Relaxed structures from a DFT study of Zn on Y's site in YOF (R-3m)

They can include metastable forms and reference structures, such as a clean host or a free molecule. Learned potentials proposed many of the starting structures, and made any amorphous part.

A periodic cell (F22O22Y21Zn, charge -1), relaxed in r2SCAN:
66
Lattice="7.5924 -6.5752 0 -7.5924 -2.1917 6.2998 -1.8981 -7.6711 -6.2998" pbc="T T T"
F 0.065 -8.823 -5.65
Y 3.8 -13.162 -4.589
Y -1.892 -9.863 -4.591
Y 1.913 -9.863 -4.56
O -1.896 -7.662 -4.286
O 1.932 -14.217 -3.975
O 3.797 -11.015 -3.991
O -0.006 -10.94 -3.977
O 1.89 -7.654 -4.006
O 0.024 -13.135 -2.263
O -5.714 -9.865 -2.329
O 1.921 -9.871 -2.328
O 5.685 -9.856 -2.312
O -1.892 -9.694 -2.297
O -3.654 -6.664 -2.274
O -0.13 -6.674 -2.281
Zn -1.897 -7.671 -2.185
Y 3.83 -11.013 -1.725
Y -3.776 -10.901 -1.744
Y -0.008 -10.891 -1.725
Y -5.624 -7.674 -1.718
Y 1.854 -7.692 -1.732
Y 5.678 -7.674 -1.735
Y -0.049 -4.45 -1.71
F -1.91 -11.958 -0.759
F -5.655 -12.042 -0.714
F 1.952 -12.047 -0.721
F -7.574 -8.781 -0.679
F 3.757 -8.811 -0.703
F 1.853 -5.51 -0.735
F -0.03 -2.192 -0.677
F -3.982 -8.89 -0.572
F 0.197 -8.88 -0.56
F -1.903 -5.274 -0.574
F -1.873 -14.138 0.626
F -0.012 -11.068 0.708
F -3.779 -11.03 0.746
F 5.61 -7.706 0.651
F -5.732 -7.609 0.707
F 1.962 -7.612 0.731
F 0.069 -4.375 0.715
F 3.755 -4.376 0.671
F -1.905 -7.656 0.791
F -3.846 -4.371 0.752
Y -1.899 -12.063 1.75
Y -7.584 -8.769 1.712
Y -3.775 -8.75 1.725
Y 3.78 -8.769 1.733
Y -0.029 -8.737 1.723
Y -1.901 -5.498 1.729
Y -5.719 -5.478 1.768
Y 1.915 -5.467 1.778
O -1.893 -9.871 2.294
O 1.855 -9.854 2.293
O -7.603 -6.619 2.347
O -3.82 -6.566 2.316
O 0.025 -6.556 2.306
O -1.875 -3.278 2.298
O -3.798 -8.77 4.024
O -0.02 -8.748 4.029
O -5.718 -5.475 4.032
O -1.893 -5.48 4.012
Y -3.803 -6.564 4.564
Y 0.012 -6.551 4.567
Y -5.711 -3.282 4.559
F -1.903 -7.657 5.638

A periodic cell (F22O22Y21Zn, charge +1), relaxed in r2SCAN:
66
Lattice="7.5924 -6.5752 0 -7.5924 -2.1917 6.2998 -1.8981 -7.6711 -6.2998" pbc="T T T"
F -0.14 -8.699 -5.487
Y 3.679 -13.089 -4.728
Y -1.936 -9.9 -4.528
Y 1.87 -9.826 -4.538
O -2.018 -7.602 -4.055
O -0.014 -10.957 -3.999
O 1.896 -7.616 -4.018
O 1.925 -14.175 -3.9
O 3.758 -11.006 -3.938
O -2.828 -7.138 -2.876
O -1.854 -9.785 -2.252
O 1.891 -9.813 -2.275
O 5.705 -9.772 -2.333
O -0.05 -13.154 -2.239
O -0.056 -6.669 -2.221
Y 5.703 -7.624 -1.765
Y -3.809 -10.904 -1.713
Y -0.009 -10.939 -1.747
Y 3.847 -10.763 -1.701
Y -5.843 -7.814 -1.67
Y 1.901 -7.632 -1.724
Y -0.069 -4.428 -1.685
Zn -1.523 -7.899 -1.565
F 2.428 -12.355 -1.153
F -1.949 -11.996 -0.695
F 3.799 -8.726 -0.687
F 1.865 -5.479 -0.684
F -0.034 -2.196 -0.651
F -5.772 -12.002 -0.622
F -7.619 -8.803 -0.649
F -3.997 -8.777 -0.647
F -2.007 -5.281 -0.648
F 0.136 -8.873 -0.548
F -1.886 -7.646 0.529
F 0.155 -11.217 0.551
F -1.917 -14.207 0.669
F -3.811 -10.997 0.733
F -5.819 -7.561 0.697
F 5.643 -7.64 0.676
F -0.005 -4.372 0.723
F 3.746 -4.366 0.662
F -3.939 -4.319 0.708
F 1.956 -7.612 0.75
Y -1.896 -12.061 1.723
Y -3.778 -8.748 1.685
Y 0 -8.71 1.746
Y -1.937 -5.466 1.706
Y 3.764 -8.755 1.765
Y -7.587 -8.722 1.806
Y -5.713 -5.481 1.814
Y 1.877 -5.463 1.775
O -1.86 -9.842 2.213
O 1.823 -9.856 2.323
O -3.8 -6.575 2.269
O -0.045 -6.545 2.294
O -1.919 -3.269 2.303
O -7.633 -6.597 2.382
O -3.785 -8.748 3.986
O -0.028 -8.719 4.038
O -5.73 -5.492 4.029
O -1.952 -5.433 4.018
O -3.868 -2.253 3.988
Y -3.83 -6.552 4.544
Y -0.06 -6.524 4.568
Y -5.765 -3.313 4.591
F -1.936 -7.627 5.596

A periodic cell (F22O22Y21Zn, charge +3), relaxed in r2SCAN:
66
Lattice="7.5924 -6.5752 0 -7.5924 -2.1917 6.2998 -1.8981 -7.6711 -6.2998" pbc="T T T"
F -0.166 -8.687 -5.448
Y 3.637 -13.054 -4.785
Y -1.927 -9.945 -4.565
Y 1.861 -9.821 -4.543
O -0.021 -10.969 -3.983
O -2.086 -7.585 -3.987
O 1.883 -7.603 -3.998
O 1.961 -14.162 -3.884
O 3.755 -11.029 -3.927
O -2.794 -7.159 -2.853
O -0.051 -13.171 -2.257
O -1.821 -9.755 -2.261
O 1.893 -9.798 -2.293
O 5.698 -9.777 -2.346
O -0.096 -6.714 -2.241
Y 5.706 -7.625 -1.763
Y 0.024 -10.965 -1.726
Y -3.812 -10.897 -1.701
Y 3.834 -10.759 -1.682
Y -5.836 -7.799 -1.652
Y 1.916 -7.626 -1.705
Y -0.076 -4.425 -1.69
Zn -1.472 -7.946 -1.501
F 2.325 -12.289 -1.111
F -1.949 -12.001 -0.707
F -3.96 -8.754 -0.673
F 3.81 -8.712 -0.685
F 1.843 -5.483 -0.716
F -2.014 -5.314 -0.68
F -0.023 -2.212 -0.66
F -5.781 -11.991 -0.628
F -7.614 -8.806 -0.649
F 0.163 -8.879 -0.54
F -1.864 -7.661 0.537
F 0.124 -11.198 0.583
F 3.716 -4.357 0.649
F -1.923 -14.243 0.683
F -3.821 -10.994 0.745
F -5.808 -7.581 0.699
F 5.685 -7.622 0.69
F -0.009 -4.384 0.722
F -3.917 -4.309 0.715
F 1.971 -7.604 0.765
Y -1.897 -12.062 1.713
Y -3.773 -8.753 1.675
Y 0.006 -8.72 1.749
Y -1.942 -5.475 1.686
Y -7.569 -8.707 1.76
Y 3.782 -8.748 1.763
Y -5.71 -5.476 1.783
Y 1.868 -5.476 1.767
O -1.863 -9.844 2.225
O 1.838 -9.852 2.334
O -3.8 -6.579 2.26
O -0.049 -6.551 2.301
O -1.904 -3.271 2.318
O -7.627 -6.608 2.381
O -3.783 -8.742 3.972
O -0.025 -8.721 4.034
O -5.738 -5.487 4
O -1.96 -5.425 3.997
O -3.857 -2.239 3.985
Y -3.846 -6.543 4.528
Y -0.063 -6.519 4.566
Y -5.756 -3.309 4.595
F -1.954 -7.611 5.572

A periodic cell (F22O22Y21Zn, atomic moments summing to 0.9 μB), relaxed in r2SCAN:
66
Lattice="7.5924 -6.5752 0 -7.5924 -2.1917 6.2998 -1.8981 -7.6711 -6.2998" pbc="T T T"
F -0.024 -8.776 -5.61
Y 3.73 -13.122 -4.607
Y -1.897 -9.939 -4.593
Y 1.901 -9.85 -4.561
O -1.903 -7.656 -4.16
O 1.929 -14.212 -3.971
O 3.78 -11.009 -3.996
O -0.006 -10.945 -3.967
O 1.896 -7.644 -4.007
O 0.02 -13.147 -2.263
O -5.717 -9.869 -2.333
O 1.938 -9.862 -2.323
O 5.685 -9.85 -2.33
O -1.892 -9.663 -2.307
O -3.601 -6.689 -2.294
O -0.171 -6.702 -2.303
Zn -1.896 -7.68 -2.106
Y 3.846 -10.99 -1.726
Y -3.803 -10.916 -1.732
Y 0.022 -10.907 -1.716
Y -5.639 -7.693 -1.719
Y 1.871 -7.697 -1.726
Y 5.683 -7.665 -1.745
Y -0.05 -4.425 -1.717
F 1.984 -12.07 -0.765
F -1.908 -11.954 -0.764
F 1.819 -5.522 -0.768
F -5.694 -12.019 -0.685
F -7.558 -8.776 -0.675
F 3.792 -8.796 -0.689
F -0.035 -2.215 -0.679
F -3.981 -8.889 -0.582
F 0.203 -8.884 -0.569
F -1.895 -5.266 -0.582
F -1.876 -14.205 0.65
F 0.008 -11.084 0.69
F -3.781 -11.033 0.743
F -1.899 -7.658 0.742
F 5.685 -7.67 0.686
F -5.724 -7.601 0.702
F 1.969 -7.606 0.725
F -3.847 -4.368 0.739
F 0.073 -4.381 0.72
F 3.73 -4.379 0.665
Y -1.895 -12.06 1.735
Y 3.784 -8.771 1.73
Y -7.521 -8.73 1.701
Y -3.755 -8.749 1.717
Y -0.025 -8.734 1.716
Y -1.91 -5.512 1.725
Y -5.705 -5.467 1.765
Y 1.899 -5.479 1.78
O -1.88 -9.872 2.283
O 1.861 -9.845 2.289
O -7.594 -6.616 2.345
O -3.816 -6.572 2.308
O 0.011 -6.559 2.309
O -1.876 -3.291 2.302
O -3.794 -8.774 4.02
O -0.018 -8.745 4.037
O -5.72 -5.468 4.023
O -1.914 -5.475 4.024
Y -3.818 -6.569 4.556
Y -0.002 -6.548 4.563
Y -5.718 -3.281 4.553
F -1.916 -7.654 5.646

A periodic cell (F22O22Y21Zn, charge +2, atomic moments summing to 0.9 μB), relaxed in r2SCAN:
66
Lattice="7.5924 -6.5752 0 -7.5924 -2.1917 6.2998 -1.8981 -7.6711 -6.2998" pbc="T T T"
F -0.204 -8.666 -5.401
Y 3.594 -13.027 -4.811
Y -1.915 -9.986 -4.555
Y 1.869 -9.813 -4.535
O -0.006 -10.981 -3.999
O -2.15 -7.536 -3.95
O 1.966 -14.159 -3.886
O 3.758 -11.025 -3.932
O -2.831 -7.139 -2.839
O -1.832 -9.759 -2.268
O 1.896 -9.801 -2.282
O 5.708 -9.783 -2.331
O -0.087 -6.709 -2.256
O -0.051 -13.169 -2.241
Y 5.712 -7.631 -1.77
Y 0.008 -10.954 -1.744
Y -3.808 -10.908 -1.707
Y 3.838 -10.729 -1.675
Y -5.858 -7.814 -1.652
Y 1.915 -7.625 -1.725
Y -0.069 -4.433 -1.697
Zn -1.438 -7.957 -1.471
F 2.421 -12.343 -1.166
F -1.944 -12.009 -0.693
F -3.953 -8.741 -0.683
F 3.824 -8.694 -0.665
F 1.841 -5.495 -0.708
F -2.02 -5.332 -0.687
F -5.802 -11.977 -0.6
F -7.611 -8.82 -0.629
F -0.012 -2.219 -0.646
F 0.197 -8.896 -0.52
F -1.853 -7.666 0.54
F 0.155 -11.23 0.553
F 3.702 -4.352 0.628
F -1.922 -14.272 0.697
F -3.807 -10.998 0.728
F -5.802 -7.566 0.691
F 5.723 -7.607 0.711
F -0.012 -4.395 0.719
F -3.922 -4.309 0.701
F 1.981 -7.601 0.77
Y -1.885 -12.062 1.721
Y -3.751 -8.755 1.679
Y -1.942 -5.474 1.706
Y 3.78 -8.754 1.773
Y -7.515 -8.704 1.772
Y 0.019 -8.719 1.767
Y -5.703 -5.473 1.805
Y 1.868 -5.485 1.778
O -1.843 -9.854 2.216
O -3.796 -6.579 2.25
O 1.846 -9.855 2.328
O -5.678 -9.798 2.271
O -0.049 -6.548 2.302
O -1.908 -3.275 2.306
O -7.625 -6.607 2.374
O -3.776 -8.751 3.973
O -5.734 -5.493 4.015
O -1.964 -5.429 4.02
O -3.854 -2.245 3.993
O -0.02 -8.722 4.05
Y -3.844 -6.553 4.515
Y -0.068 -6.524 4.566
Y -5.757 -3.317 4.583
F -1.959 -7.62 5.571

A periodic cell (F22O22Y21Zn, charge -3), relaxed in r2SCAN:
66
Lattice="7.5924 -6.5752 0 -7.5924 -2.1917 6.2998 -1.8981 -7.6711 -6.2998" pbc="T T T"
F 0.098 -8.827 -5.684
Y -1.869 -9.883 -4.552
Y 1.968 -9.89 -4.598
Y 3.835 -13.183 -4.53
O -1.866 -7.711 -4.271
O 1.953 -7.73 -4.067
O 0.109 -10.967 -4.048
O 3.87 -10.964 -4.042
O -1.878 -10.211 -2.407
O 1.966 -9.886 -2.357
O -4.063 -6.437 -2.37
O 0.326 -6.409 -2.381
O 0.026 -13.163 -2.281
O 5.699 -9.819 -2.322
Y -3.784 -10.955 -1.77
Y 0.037 -10.954 -1.76
Y 3.82 -10.981 -1.753
Zn -1.875 -7.674 -1.753
Y 1.909 -7.698 -1.76
Y -5.676 -7.693 -1.744
Y 5.696 -7.67 -1.744
Y -0.011 -4.392 -1.732
F -5.657 -12.096 -0.722
F -1.882 -12.128 -0.663
F -7.589 -8.79 -0.701
F 3.781 -8.784 -0.695
F -0.01 -2.174 -0.687
F 1.834 -12.024 -0.607
F 0.32 -8.954 -0.574
F -4.102 -8.936 -0.562
F 1.99 -5.416 -0.606
F -1.887 -5.124 -0.53
F 5.623 -7.699 0.629
F -1.863 -14.232 0.656
F -3.737 -11.03 0.662
F -0.063 -10.983 0.722
F -5.761 -7.621 0.731
F 1.924 -7.616 0.694
F -3.898 -4.386 0.715
F 0.092 -4.363 0.732
F 3.896 -4.402 0.682
F -1.91 -7.639 0.996
Y -1.89 -12.05 1.717
Y -3.793 -8.755 1.709
Y 3.767 -8.786 1.704
Y -0.028 -8.744 1.699
Y -5.742 -5.472 1.741
Y -1.899 -5.482 1.718
Y 1.945 -5.475 1.744
Y -7.579 -8.78 1.767
O -1.953 -3.29 2.233
O -1.914 -9.866 2.292
O 1.843 -9.859 2.28
O 3.792 -6.632 2.265
O -7.63 -6.541 2.29
O -3.853 -6.549 2.312
O 0.049 -6.543 2.303
O -3.784 -8.764 4.007
O -0.008 -8.757 3.996
O -5.71 -5.456 4.028
O -1.896 -5.494 3.989
O -3.837 -2.236 3.951
Y -3.808 -6.578 4.555
Y 0.013 -6.557 4.562
Y -5.709 -3.275 4.556
F -1.877 -7.668 5.581

A periodic cell (F22O22Y21Zn, charge -2, atomic moments summing to 0.6 μB), relaxed in r2SCAN:
66
Lattice="7.5924 -6.5752 0 -7.5924 -2.1917 6.2998 -1.8981 -7.6711 -6.2998" pbc="T T T"
F 0.048 -8.799 -5.65
Y 3.816 -13.168 -4.551
Y -1.878 -9.882 -4.561
Y 1.943 -9.875 -4.579
O -1.878 -7.688 -4.153
O 0.059 -10.955 -4.023
O 3.836 -10.976 -4.025
O 1.932 -7.697 -4.043
O 0.028 -13.15 -2.28
O -1.885 -9.981 -2.345
O 1.946 -9.877 -2.334
O 5.697 -9.846 -2.316
O -3.864 -6.542 -2.324
O 0.114 -6.535 -2.331
Zn -1.888 -7.69 -2.024
Y -3.772 -10.938 -1.757
Y 3.825 -10.999 -1.74
Y 0.015 -10.93 -1.744
Y -5.647 -7.68 -1.736
Y 1.886 -7.687 -1.748
Y 5.693 -7.677 -1.744
Y -0.018 -4.423 -1.728
F -5.677 -12.072 -0.708
F -1.885 -12.076 -0.69
F 1.892 -12.04 -0.659
F -7.578 -8.782 -0.699
F 3.795 -8.784 -0.69
F 1.935 -5.46 -0.661
F -0.008 -2.187 -0.689
F -4 -8.895 -0.59
F 0.222 -8.893 -0.592
F -1.886 -5.247 -0.576
F -1.873 -14.232 0.659
F -3.758 -11.023 0.686
F -0.028 -11.004 0.71
F 5.662 -7.686 0.656
F -5.731 -7.629 0.715
F 1.939 -7.628 0.703
F -3.859 -4.383 0.716
F 0.073 -4.373 0.719
F 3.835 -4.392 0.68
F -1.898 -7.657 0.893
Y -1.89 -12.061 1.729
Y -7.571 -8.774 1.749
Y -3.776 -8.755 1.706
Y 3.784 -8.779 1.718
Y -0.024 -8.747 1.701
Y -5.722 -5.475 1.746
Y -1.896 -5.496 1.712
Y 1.933 -5.474 1.752
O -1.9 -9.878 2.291
O 1.864 -9.858 2.285
O -7.61 -6.573 2.3
O -3.828 -6.559 2.305
O 0.041 -6.555 2.3
O 3.81 -6.599 2.286
O -1.916 -3.292 2.255
O -3.788 -8.767 4.007
O -0.008 -8.759 4.005
O -5.706 -5.471 4.019
O -1.891 -5.488 3.999
O -3.816 -2.218 3.966
Y -3.799 -6.576 4.554
Y 0.017 -6.562 4.559
Y -5.703 -3.282 4.554
F -1.889 -7.667 5.601

A periodic cell (F22O22Y21Zn, charge +1), relaxed in r2SCAN:
66
Lattice="7.5924 -6.5752 0 -7.5924 -2.1917 6.2998 -1.8981 -7.6711 -6.2998" pbc="T T T"
F -0.464 -8.531 -5.173
Y 3.658 -13.08 -4.693
Y 1.934 -9.859 -4.554
O 0.07 -11.031 -4.019
O 3.809 -10.949 -4.044
O -2.752 -7.136 -2.924
O -0.017 -6.708 -2.356
O -0.009 -13.228 -2.307
O -1.821 -9.857 -2.329
O 1.966 -9.848 -2.294
O 5.728 -9.832 -2.346
O -3.919 -6.502 -2.28
Y 0.072 -11.011 -1.751
Y 1.933 -7.675 -1.771
Y 5.733 -7.663 -1.786
Y -0.019 -4.452 -1.764
Y -3.771 -10.933 -1.745
Y 3.871 -10.891 -1.725
Y -5.724 -7.778 -1.745
Zn -1.498 -7.957 -1.649
F 1.941 -12.101 -0.778
F -1.866 -12.148 -0.683
F -7.533 -8.87 -0.675
F 0.137 -8.876 -0.661
F -3.899 -8.822 -0.703
F 1.877 -5.513 -0.749
F -1.89 -5.314 -0.658
F 0.066 -2.268 -0.683
F -5.898 -11.939 -0.554
F 3.94 -8.712 -0.64
F -1.838 -7.707 0.493
F -3.749 -11.015 0.629
F 3.77 -4.384 0.618
F 0.028 -11.029 0.655
F 1.931 -7.678 0.655
F -5.71 -7.638 0.666
F -3.849 -4.369 0.66
F 0.056 -4.446 0.702
F -1.872 -14.507 0.783
F -1.609 -0.991 0.847
Y -3.732 -8.78 1.634
Y -1.873 -12.06 1.701
Y 0.012 -8.776 1.679
Y 3.808 -8.796 1.719
Y -7.439 -8.681 1.714
Y -5.677 -5.473 1.692
Y -1.918 -5.538 1.672
Y 1.896 -5.55 1.723
Y 0.002 -2.427 1.724
O -5.623 -9.861 2.216
O -1.867 -9.866 2.238
O -3.774 -6.61 2.223
O 1.893 -9.863 2.262
O -7.578 -6.574 2.289
O -0.034 -6.606 2.281
O 3.8 -6.608 2.26
O -1.906 -3.359 2.262
O -5.682 -5.508 3.946
O -3.762 -8.78 3.959
O 0.004 -8.777 3.987
O -1.939 -5.475 4.034
O -3.796 -2.258 3.953
Y -3.821 -6.598 4.503
Y -0.024 -6.597 4.539
Y -5.72 -3.324 4.493
F -1.923 -7.689 5.594

A periodic cell (F22O22Y21Zn, charge -2, atomic moments summing to 0.6 μB), relaxed in r2SCAN:
66
Lattice="7.5924 -6.5752 0 -7.5924 -2.1917 6.2998 -1.8981 -7.6711 -6.2998" pbc="T T T"
F 0.078 -8.817 -5.632
Y 3.816 -13.185 -4.574
Y -1.875 -9.94 -4.523
Y 1.956 -9.863 -4.549
O -1.884 -7.692 -4.248
O 1.942 -14.225 -3.959
O 3.826 -11.028 -3.974
O 0.092 -10.914 -4.003
O 1.903 -7.66 -3.983
O -5.697 -9.883 -2.307
O 1.943 -9.883 -2.304
O 5.701 -9.87 -2.279
O -1.879 -9.648 -2.251
O -3.648 -6.657 -2.254
O -0.102 -6.67 -2.263
O 0.098 -13.186 -2.213
Zn -1.881 -7.647 -2.151
Y -3.7 -10.947 -1.769
Y 3.833 -11.022 -1.696
Y -0.054 -10.939 -1.749
Y -5.593 -7.705 -1.698
Y 1.862 -7.713 -1.709
Y 5.704 -7.676 -1.705
Y -0.034 -4.458 -1.696
F -5.647 -12.055 -0.686
F 1.963 -12.068 -0.691
F -7.553 -8.794 -0.652
F 3.777 -8.813 -0.683
F 1.866 -5.518 -0.714
F -1.894 -11.987 -0.638
F -3.956 -8.917 -0.551
F 0.201 -8.906 -0.552
F -0.013 -2.204 -0.648
F -1.888 -5.299 -0.544
F -1.858 -14.176 0.649
F 0.01 -11.073 0.735
F 5.622 -7.7 0.663
F -5.71 -7.63 0.731
F 1.964 -7.617 0.731
F -3.848 -4.385 0.749
F 0.087 -4.389 0.698
F 3.783 -4.402 0.684
F -3.756 -11.032 0.773
F -1.903 -7.676 0.824
Y -7.579 -8.796 1.726
Y -3.755 -8.757 1.743
Y -0.016 -8.775 1.736
Y 3.773 -8.761 1.749
Y -1.881 -12.081 1.775
Y -5.697 -5.489 1.777
Y -1.844 -5.483 1.783
Y 1.887 -5.449 1.834
O -1.881 -9.892 2.324
O 1.872 -9.871 2.315
O -3.807 -6.572 2.335
O 0.039 -6.633 2.299
O -1.943 -3.258 2.267
O -7.589 -6.632 2.358
O -3.785 -8.788 4.044
O -5.714 -5.485 4.048
O 0.001 -8.758 4.052
O -1.934 -5.523 4.057
Y -3.809 -6.587 4.592
Y 0.026 -6.503 4.554
Y -5.691 -3.285 4.588
F -1.885 -7.672 5.654

A periodic cell (F22O22Y21Zn, charge -2, atomic moments summing to 0.6 μB), relaxed in r2SCAN:
66
Lattice="7.5924 -6.5752 0 -7.5924 -2.1917 6.2998 -1.8981 -7.6711 -6.2998" pbc="T T T"
F 0.056 -8.753 -5.634
Y 3.824 -13.119 -4.555
Y 1.945 -9.821 -4.564
Y -1.877 -9.832 -4.549
O -1.879 -7.635 -4.146
O 0.061 -10.903 -4.007
O 3.835 -10.941 -4.007
O 1.939 -7.645 -4.031
O 0.033 -13.095 -2.264
O -1.894 -9.927 -2.344
O -5.712 -9.835 -2.326
O 1.951 -9.83 -2.325
O 5.696 -9.797 -2.303
O -3.812 -6.527 -2.305
O 0.14 -6.466 -2.332
Zn -1.972 -7.62 -2.013
Y 3.831 -10.954 -1.722
Y -3.77 -10.892 -1.743
Y 0.008 -10.867 -1.727
Y -5.645 -7.631 -1.715
Y 1.883 -7.634 -1.733
Y 5.696 -7.629 -1.729
Y -0.013 -4.374 -1.711
F -5.669 -12.015 -0.697
F -1.886 -12.016 -0.682
F 1.905 -11.995 -0.665
F -7.57 -8.731 -0.681
F 3.794 -8.741 -0.681
F -0.009 -2.129 -0.672
F -4.007 -8.852 -0.573
F 0.238 -8.842 -0.573
F 1.94 -5.406 -0.647
F -1.882 -5.195 -0.563
F -1.865 -14.172 0.668
F -3.751 -10.98 0.708
F -0.019 -10.964 0.718
F -5.73 -7.572 0.73
F 1.956 -7.57 0.721
F 5.654 -7.642 0.67
F -3.858 -4.334 0.728
F 0.079 -4.319 0.734
F 3.836 -4.339 0.69
F -1.896 -7.606 0.913
Y -1.886 -12.012 1.742
Y -3.767 -8.705 1.724
Y -0.022 -8.693 1.715
Y 3.787 -8.728 1.732
Y -1.893 -5.45 1.724
Y -7.566 -8.722 1.768
Y -5.719 -5.423 1.76
Y 1.935 -5.42 1.768
O -1.891 -9.831 2.309
O 1.865 -9.805 2.299
O -7.607 -6.517 2.315
O -3.828 -6.506 2.324
O 0.049 -6.501 2.317
O 3.823 -6.534 2.308
O -1.917 -3.245 2.268
O -3.782 -8.714 4.023
O -0.005 -8.706 4.022
O -5.702 -5.418 4.035
O -1.884 -5.442 4.014
Y -3.794 -6.521 4.569
Y 0.024 -6.511 4.575
Y -5.7 -3.229 4.571
F -1.885 -7.617 5.624

A periodic cell (F44O44Y43Zn, charge -1), relaxed in r2SCAN:
132
Lattice="-1.8981 -1.0959 12.5995 -11.3886 2.1917 -6.2998 3.7962 -10.9587 -6.2998" pbc="T T T"
O -7.589 -8.771 -10.551
O -5.821 -7.752 -8.581
O -7.586 -4.39 -8.606
Zn -7.594 -8.772 -8.457
Y -3.861 -8.783 -8.014
Y -5.736 -5.542 -8.011
F -1.914 -9.878 -6.975
F -3.838 -6.602 -7.002
F -9.461 -3.306 -6.97
F -7.589 -6.399 -6.873
F -0.005 -8.774 -5.614
F -3.75 -8.728 -5.566
F -9.548 -5.468 -5.567
F -5.637 -5.469 -5.565
F -1.912 -5.491 -5.61
F -7.594 -2.181 -5.59
F -9.423 1.059 -5.638
F -7.589 -8.769 -5.502
Y -5.711 -9.85 -4.576
Y 1.909 -9.876 -4.583
Y -7.59 -6.603 -4.573
Y -5.688 -3.299 -4.553
Y -7.586 -0.003 -4.559
Y -1.891 -9.866 -4.542
Y -3.784 -6.577 -4.54
Y 0.013 -6.59 -4.536
Y -9.489 -3.286 -4.543
O -5.674 -7.662 -3.981
O -1.874 -7.671 -3.978
O 1.901 -7.7 -3.994
O -7.595 -4.386 -4.002
O -3.778 -4.377 -3.978
O -9.505 -1.084 -3.99
O -5.68 -1.103 -4.001
O -5.685 -9.863 -2.272
O -1.877 -9.875 -2.273
O 2.029 -9.944 -2.282
O -7.588 -6.578 -2.269
O -3.777 -6.579 -2.269
O 0.027 -6.597 -2.26
O -9.488 -3.263 -2.278
O -5.697 -3.294 -2.285
O -1.881 -3.291 -2.273
O -7.578 -0.009 -2.312
O -3.792 -0.001 -2.279
O -11.385 0.147 -2.281
Y -9.49 -7.668 -1.729
Y -5.685 -7.671 -1.725
Y -1.875 -7.685 -1.715
Y 1.951 -7.734 -1.711
Y -7.599 -4.379 -1.733
Y -3.788 -4.384 -1.72
Y 0.014 -4.408 -1.717
Y -5.693 -1.1 -1.73
Y -1.888 -1.097 -1.736
Y -9.508 -1.03 -1.719
F -7.587 -8.775 -0.675
F -3.783 -8.772 -0.668
F 0.043 -8.8 -0.703
F -5.682 -5.473 -0.671
F -1.89 -5.484 -0.668
F -9.495 -5.448 -0.697
F -7.584 -2.179 -0.671
F -3.814 -2.214 -0.698
F 0.008 -2.191 -0.68
F -9.323 1.003 -0.579
F -0.04 -10.92 0.733
F -5.684 -7.669 0.691
F -1.878 -7.681 0.696
F -9.482 -7.606 0.658
F -7.594 -4.402 0.696
F -3.781 -4.384 0.709
F 0.009 -4.393 0.687
F -9.5 -1.149 0.726
F -5.673 -1.101 0.706
F -1.954 -1.135 0.656
Y -7.597 -8.777 1.719
Y -9.484 -5.488 1.745
Y -7.592 -2.195 1.744
Y -3.794 -2.196 1.743
Y 0.007 -2.186 1.717
Y -3.803 -8.771 1.761
Y -0.006 -8.765 1.761
Y -5.698 -5.491 1.757
Y -1.896 -5.472 1.763
Y -11.382 -2.201 1.755
O -5.707 -9.852 2.311
O -1.919 -9.859 2.319
O 1.883 -9.854 2.313
O -7.585 -6.603 2.315
O -3.79 -6.579 2.305
O -0.012 -6.561 2.321
O -9.481 -3.3 2.31
O -5.697 -3.305 2.294
O -1.873 -3.281 2.309
O -11.381 -0.022 2.313
O -7.585 -0.003 2.298
O -3.773 0.007 2.312
O -3.815 -8.768 4.033
O -0.013 -8.761 4.029
O -5.704 -5.495 4.029
O -1.906 -5.462 4.032
O -11.381 -2.208 4.026
O -7.577 -2.201 4.016
O -3.806 -2.204 3.99
Y -1.917 -9.861 4.58
Y -3.8 -6.572 4.582
Y -0.002 -6.557 4.578
Y -9.479 -3.303 4.575
Y -5.691 -3.303 4.574
Y -1.873 -3.224 4.583
Y -11.377 -0.005 4.571
Y -7.577 -0.004 4.568
Y -3.726 -0.02 4.584
F 0.005 -10.963 5.62
F -1.9 -7.667 5.633
F -7.61 -4.4 5.628
F -3.792 -4.371 5.63
F 0.004 -4.341 5.592
F -9.455 -1.114 5.603
F -5.677 -1.108 5.629
F -2.06 -1.194 5.722
F 0.006 -6.57 6.996
F -5.698 -3.302 6.993
F -1.875 -3.348 7.029
F -7.594 0.002 7.001
Y -3.783 -4.386 8.05
Y -5.686 -1.096 8.044
Y -1.869 -1.083 8.022
O -1.897 -5.509 8.615
O -3.792 -2.196 8.592
O -1.889 -1.095 10.321
